Relaxed structures: Li3Mg3Ag2

In Li3Mg3Ag2, one Li atom in 12 (site 1 of 2) was replaced by Cd, In or Sn. All runs used one cell of 32 atoms, in which the atoms and the lattice relaxed.

Cd substituting for Li (site 1 of 2) in Li3Mg3Ag2 (Amm2), 1 in 12, relaxed in PBEsol (VASP):
32
Lattice="-4.8038 -5.864 -0.0088 4.8038 -5.864 -0.0088 0 0.0149 10.2581" pbc="T T T"
Li 2.402 -7.367 0.823
Li -2.402 -7.343 0.847
Li -2.402 -4.378 0.846
Li 2.402 -4.385 0.866
Ag -0.003 -8.806 1.704
Ag 0.003 -2.942 1.713
Li 0.013 -5.88 1.776
Li -0.013 -0.016 1.785
Mg -2.402 -8.781 3.274
Mg 2.402 -8.785 3.264
Ag -2.402 -5.869 3.406
Ag 2.402 -5.863 3.462
Mg -0.014 -10.294 4.261
Mg -0.004 -7.289 4.276
Mg 0.014 -4.43 4.27
Mg 0.004 -1.425 4.285
Li -2.402 -7.279 5.981
Li 2.402 -7.301 5.981
Li 2.402 -4.391 5.99
Cd -2.402 -4.332 5.969
Ag 0.007 -5.851 6.828
Ag 4.797 -5.851 6.828
Li 0.028 -8.785 6.893
Li -0.028 -2.921 6.902
Mg -2.402 -5.859 8.417
Mg 2.402 -5.853 8.396
Ag -2.402 -8.781 8.565
Ag -2.402 -2.927 8.574
Mg -0.016 -10.217 9.42
Mg 0.004 -7.359 9.405
Mg 0.016 -4.353 9.428
Mg -0.004 -1.495 9.414

In substituting for Li (site 1 of 2) in Li3Mg3Ag2 (Amm2), 1 in 12, relaxed in PBEsol (VASP):
32
Lattice="-4.8005 -5.8835 0.0361 4.8005 -5.8835 0.0361 0 -0.0619 10.2746" pbc="T T T"
Li -2.4 -7.397 0.925
Li 2.4 -7.415 0.893
Li -2.4 -4.413 0.859
Li 2.4 -4.427 0.899
Ag 0.004 -2.953 1.737
Ag -0.004 -8.836 1.773
Li 0.006 -5.878 1.818
Li -0.006 -11.761 1.854
Mg -2.4 -2.981 3.287
Mg 2.4 -2.964 3.312
Ag -2.4 -5.915 3.451
Ag 2.4 -5.925 3.518
Mg -0.037 -10.343 4.34
Mg 0.001 -7.326 4.317
Mg 0.037 -4.46 4.304
Mg -0.001 -1.443 4.281
Li -2.4 -7.373 6.039
Li 2.4 -7.384 6.037
In -2.4 -4.403 6.049
Li 2.4 -4.477 6.05
Ag -0.004 -11.791 6.915
Ag 0.004 -5.908 6.879
Li -0.02 -2.942 6.934
Li 0.02 -8.825 6.97
Mg -2.4 -5.997 8.503
Mg 2.4 -5.958 8.45
Ag -2.4 -3.007 8.62
Ag 2.4 -3.011 8.612
Mg -0.014 -10.311 9.5
Mg 0.012 -7.446 9.497
Mg 0.014 -4.427 9.464
Mg -0.012 -1.563 9.46

Sn substituting for Li (site 1 of 2) in Li3Mg3Ag2 (Amm2), 1 in 12, relaxed in PBEsol (VASP):
32
Lattice="-4.7981 -5.9015 0.0502 4.7981 -5.9015 0.0502 0 -0.0862 10.2664" pbc="T T T"
Li -2.399 -7.449 0.947
Li 2.399 -7.443 0.921
Li -2.399 -4.452 0.871
Li 2.399 -4.454 0.922
Ag -0.002 -2.963 1.745
Ag 0.002 -8.864 1.795
Li 0.009 -5.896 1.82
Li -0.009 -11.797 1.87
Mg -2.399 -3.008 3.291
Mg 2.399 -2.983 3.33
Ag -2.399 -5.946 3.437
Ag 2.399 -5.955 3.544
Mg -0.031 -10.383 4.349
Mg 0.005 -7.353 4.31
Mg 0.031 -4.481 4.299
Mg -0.005 -1.452 4.26
Li -2.399 -7.378 6.051
Li 2.399 -7.449 6.072
Li 2.399 -4.514 6.06
Sn -2.399 -4.439 6.073
Ag 0.022 -5.941 6.883
Ag 4.776 -5.941 6.883
Li -0.022 -2.96 6.924
Li 0.022 -8.862 6.974
Mg -2.399 -6.038 8.529
Mg 2.399 -5.992 8.467
Ag 2.399 -3.039 8.593
Ag -2.399 -3.03 8.661
Mg -0.019 -10.35 9.517
Mg 0.011 -7.483 9.503
Mg 0.019 -4.449 9.467
Mg -0.011 -1.582 9.452
